Computed properties of Rb2Cs2PBr (R-3m)

This crystal was modelled from Rb2K2PCl (R-3m; itself made from Rb2Te by substitution) by replacing K by Cs, then replacing Cl by Br.

The geometry is from PBE (Quantum ESPRESSO, 40 Ry cutoff) under symmetry constraints. Single-point runs followed with the hybrid HSE03 (VASP) and r2SCAN (Quantum ESPRESSO). Values from the machine-learned potential PET-MAD-S 1.6 follow a separate relaxation.

Computing times, on virtual CPUs of a shared server
Method | k-points | One run
PBE (Quantum ESPRESSO) | 5×5×5 | 7.1 min on 2 CPUs
r2SCAN (Quantum ESPRESSO) | 5×5×5 | 46 min on 4 CPUs
HSE03 (VASP) | 3×3×3 | not given
PET-MAD-S 1.6 | n/a | under 1 s on 1 CPU
One run is the wall time to compute the 6-atom cell from scratch, at fixed geometry with those k-points, plus any analysis of its bands, orbitals and charges, which differs between methods.

The formation energy's elemental references include the Br2 molecule and orthorhombic P.

The crystal is trigonal (R-3m). Its primitive cell in fractional coordinates:
a, b, c = 6.023, 6.023, 10.408 Å; α, β, γ = 73.18°, 73.18°, 60°
P 0 0 0
Br 0.5 0.5 0.5
Cs 0.1146 0.1146 0.6561
Cs 0.8854 0.8854 0.3439
Rb 0.3588 0.3588 0.9237
Rb 0.6412 0.6412 0.0763

Property | Method and value
Band gap (eV) | PBE gives 0.00, HSE03 gives 0.31, r2SCAN gives 0.14
Formation energy (eV/atom) | PBE gives −0.735, PET-MAD-S 1.6 gives −0.892
Volume per atom (Å³) | PBE gives 51.38, PET-MAD-S 1.6 gives 49.05
Bulk modulus (GPa) | PBE gives 8, PET-MAD-S 1.6 gives 9
Shear modulus (GPa) | PET-MAD-S 1.6 gives 4
Debye temperature from elasticity (K) | PET-MAD-S 1.6 gives 101
Highest TO phonon at Γ (cm⁻¹) | PET-MAD-S 1.6 gives 178

It has no band gap in PBE. Local-orbital LDA in the program CP2K disagrees on the volume per atom, giving 44.51 Å³.

At 0 K, PBE in the program VASP finds no imaginary vibration at the zone centre.